Y2Al2SiGe (Amm2)

This crystal was derived from YAlSi (Cmcm) by making a 1 + 1 superlattice of Si and Ge (001) planes.

Quantum ESPRESSO relaxed the cell in PBE, with GBRV 1.5 ultrasoft PBE pseudopotentials, cutoffs of 40 Ry for the orbitals and 320 Ry for the density, and Gaussian smearing of 0.1 eV. A copy was also relaxed with the machine-learned potential PET-OMAD-S.

Computing times, on virtual CPUs of a shared server
Method | k-points | One run
PBE (Quantum ESPRESSO) | 10×10×7 | 95 s on 6 CPUs
rSCAN (VASP) | 10×10×7 | not given
PET-OMAD-S | n/a | under 1 s on 1 CPU
One run is the wall time to compute the 6-atom cell from scratch, at fixed geometry with those k-points, plus any analysis of its bands, orbitals and charges, which differs between methods.

The density of states is a broadened average over interpolated bands, and can be 20% or more from the value at the Fermi level itself. The k-mesh alone can make changes of about 3% in the density of states, so its trend here is hardly resolved.

The crystal is orthorhombic (Amm2). Its primitive cell in JSON:
{"lattice_angstrom": [[1.462, -3.7639, 0.0], [-5.5705, 0.0021, 0.0], [0.0, 0.0, -5.7462]], "species": ["Al", "Al", "Ge", "Si", "Y", "Y"], "fractional": [[0.0023, 0.0046, 0.004], [0.0023, 0.0046, 0.496], [0.3966, 0.7933, 0.75], [0.6015, 0.203, 0.25], [0.3064, 0.6129, 0.25], [0.6909, 0.3817, 0.75]]}

Method | Formation energy (eV/atom) | Volume per atom (Å³) | Bulk modulus (GPa) | Density of states within 0.4 eV of E_F (states/eV per atom)
PBE | −0.658 | 20.08 | n/a | 0.30
PET-OMAD-S | −0.700 | 19.47 | 86 | n/a

It has no band gap in PBE.

At 0 K, PET-OMAD-S finds no imaginary vibration in a supercell of 48 atoms.